Relaxed structures: Ni3In

In Ni3In, one In atom in 6 was replaced by Cd or Pb. All runs used one cell of 24 atoms, in which the atoms and the lattice relaxed.

Cd substituting for In in Ni3In (P63/mmc), 1 in 6, spin-polarized, relaxed in r2SCAN:
{"group": "R32", "cell": {"a": 9.162, "c": 12.539}, "sites": [["Cd", "3a", 0, 0, 0], ["In", "6c", 0, 0, 0.3333], ["In", "9e", 0, 0.3339, 0.5], ["Ni", "9d", 0, 0.5105, 0], ["Ni", "9e", 0, 0.8229, 0.5], ["Ni", "18f", 0, 0.5111, 0.3332], ["Ni", "18f", 0.0002, 0.8224, 0.1669]]}

Cd substituting for In in Ni3In (P63/mmc), 1 in 6, spin-polarized, relaxed in PBEsol:
{"group": "R32", "cell": {"a": 9.119, "c": 12.487}, "sites": [["Cd", "3b", 0, 0, 0.5], ["In", "6c", 0, 0, 0.1666], ["In", "9d", 0, 0.3338, 0], ["Ni", "9d", 0, 0.8232, 0], ["Ni", "9e", 0, 0.51, 0.5], ["Ni", "18f", 0.0001, 0.8232, 0.6668], ["Ni", "18f", 0.0001, 0.5106, 0.1668]]}

Cd substituting for In in Ni3In (P63/mmc), 1 in 6, spin-polarized, relaxed in r2SCAN+rVV10:
{"group": "R32", "cell": {"a": 9.12, "c": 12.499}, "sites": [["Cd", "3b", 0, 0, 0.5], ["In", "6c", 0, 0, 0.1667], ["In", "9d", 0, 0.3338, 0], ["Ni", "9d", 0, 0.823, 0], ["Ni", "9e", 0, 0.5102, 0.5], ["Ni", "18f", 0.0001, 0.5108, 0.1668], ["Ni", "18f", 0.0002, 0.8228, 0.6669]]}

Cd substituting for In in Ni3In (P63/mmc), 1 in 6, spin-polarized, relaxed in HSEsol (doubtful):
{"group": "R32", "cell": {"a": 9.141, "c": 12.562}, "sites": [["Cd", "3b", 0, 0, 0.5], ["In", "6c", 0, 0, 0.1649], ["In", "9d", 0, 0.3331, 0], ["Ni", "9d", 0, 0.8201, 0], ["Ni", "9e", 0, 0.5119, 0.5], ["Ni", "18f", 0.0003, 0.5113, 0.1668], ["Ni", "18f", 0.0003, 0.8229, 0.332]]}

Cd substituting for In in Ni3In (P63/mmc), 1 in 6, spin-polarized, relaxed in HSE06 (doubtful):
{"group": "R32", "cell": {"a": 9.366, "c": 12.867}, "sites": [["Cd", "3a", 0, 0, 0], ["In", "6c", 0, 0, 0.334], ["In", "9e", 0, 0.3326, 0.5], ["Ni", "9d", 0, 0.4995, 0], ["Ni", "9e", 0, 0.8217, 0.5], ["Ni", "18f", 0.0002, 0.4991, 0.6659], ["Ni", "18f", 0.0002, 0.8225, 0.8324]]}

Pb substituting for In in Ni3In (P63/mmc), 1 in 6, spin-polarized, relaxed in r2SCAN:
{"group": "R32", "cell": {"a": 9.192, "c": 12.567}, "sites": [["In", "6c", 0, 0, 0.3332], ["In", "9e", 0, 0.333, 0.5], ["Ni", "9d", 0, 0.5094, 0], ["Ni", "9e", 0, 0.8235, 0.5], ["Ni", "18f", 0.0004, 0.8213, 0.1676], ["Ni", "18f", 0.0029, 0.5126, 0.3333], ["Pb", "3a", 0, 0, 0]]}

Pb substituting for In in Ni3In (P63/mmc), 1 in 6, spin-polarized, relaxed in PBEsol:
{"group": "R32", "cell": {"a": 9.152, "c": 12.517}, "sites": [["In", "6c", 0, 0, 0.1668], ["In", "9d", 0, 0.333, 0], ["Ni", "9d", 0, 0.8242, 0], ["Ni", "9e", 0, 0.5089, 0.5], ["Ni", "18f", 0.0005, 0.8218, 0.6675], ["Ni", "18f", 0.0028, 0.5118, 0.8333], ["Pb", "3b", 0, 0, 0.5]]}

Pb substituting for In in Ni3In (P63/mmc), 1 in 6, spin-polarized, relaxed in r2SCAN+rVV10:
{"group": "R32", "cell": {"a": 9.15, "c": 12.525}, "sites": [["In", "6c", 0, 0, 0.1668], ["In", "9d", 0, 0.333, 0], ["Ni", "9d", 0, 0.8238, 0], ["Ni", "9e", 0, 0.5092, 0.5], ["Ni", "18f", 0.0004, 0.8216, 0.6676], ["Ni", "18f", 0.0028, 0.5122, 0.8333], ["Pb", "3b", 0, 0, 0.5]]}

Pb substituting for In in Ni3In (P63/mmc), 1 in 6, spin-polarized, relaxed in HSEsol (doubtful):
{"group": "R32", "cell": {"a": 9.127, "c": 12.727}, "sites": [["In", "6c", 0, 0, 0.3317], ["In", "9e", 0, 0.3334, 0.5], ["Ni", "9d", 0, 0.5095, 0], ["Ni", "9e", 0, 0.8253, 0.5], ["Ni", "18f", 0.0007, 0.8212, 0.1669], ["Ni", "18f", 0.0023, 0.5118, 0.3333], ["Pb", "3a", 0, 0, 0]]}

Pb substituting for In in Ni3In (P63/mmc), 1 in 6, spin-polarized, relaxed in HSE06 (doubtful):
{"group": "R32", "cell": {"a": 9.333, "c": 12.931}, "sites": [["In", "6c", 0, 0, 0.3342], ["In", "9e", 0, 0.3341, 0.5], ["Ni", "9d", 0, 0.5006, 0], ["Ni", "9e", 0, 0.8271, 0.5], ["Ni", "18f", 0.001, 0.8272, 0.1692], ["Ni", "18f", 0.0018, 0.5108, 0.3335], ["Pb", "3a", 0, 0, 0]]}
